Tetragonal Ni2ZrGe2 from first principles

The starting structure is a calculated one from the Alexandria database (agm002297381).

Structure relaxed by r2SCAN in our DFT code. Also run on that structure: the hybrid HSE06 (our DFT code). Relaxed separately: PBEsol (our DFT code) and the machine-learned potential PET-OMat-S.

Computing times, on virtual CPUs of a shared AMD EPYC server
Method | k-points | One run
r2SCAN (our DFT code) | 8×8×3 | 41 s on 1 CPU
r2SCAN (VASP) | 8×8×3 | not given
PBEsol (our DFT code) | 8×8×3 | 28 s on 1 CPU
TM (VASP) | 8×8×3 | not given
r2SCAN+rVV10 (our DFT code) | 8×8×3 | 32 s on 1 CPU
HSE06 (our DFT code) | 8×8×3 | 54 s on 6 CPUs
PET-OMat-S | n/a | under 1 s on 1 CPU
One run is the wall time to compute the 10-atom cell from scratch, at fixed geometry with those k-points, plus any analysis of its bands, orbitals and charges, which differs between methods.

The properties listed below are for a state with no moment on Ni. HSE06 tends to make a metal's bands too wide and its moments too large, so a GGA is often nearer to measurement. The density of states is a broadened average over interpolated bands, and can be 20% or more from the value at the Fermi level itself.

The crystal is tetragonal (P4/nmm). Its primitive cell in extended XYZ format, in Å:
10
Lattice="3.8419 0 0 0 3.8419 0 0 0 9.8888" pbc="T T T"
Ni 0 0 0
Ni 1.921 1.921 0
Ni 1.921 0 6.289
Ni 0 1.921 3.6
Ge 0 0 4.944
Ge 1.921 1.921 4.944
Ge 1.921 0 8.554
Ge 0 1.921 1.335
Zr 1.921 0 2.363
Zr 0 1.921 7.526

At 0 K, PBEsol finds no imaginary vibration at the zone centre.

Property | r2SCAN | HSE06 | PBEsol | PET-OMat-S
Formation energy (eV/atom) | −0.570 | n/a | −0.629 | −0.550
Volume per atom (Å³) | 14.60 | n/a | 14.40 | 14.93
Bulk modulus (GPa) | n/a | n/a | 164 | 144
Density of states at E_F (states/eV per atom) | 0.45 | 0.31 | 0.51 | n/a
Shear modulus (GPa) | n/a | n/a | 52 | 39
Debye temperature from elasticity (K) | n/a | n/a | 347 | 303
Highest phonon at Γ (cm⁻¹) | n/a | n/a | 330 | 320

It has no band gap in r2SCAN, and the states at the Fermi level are mainly Ni d and Zr d. It has none in HSE06 either.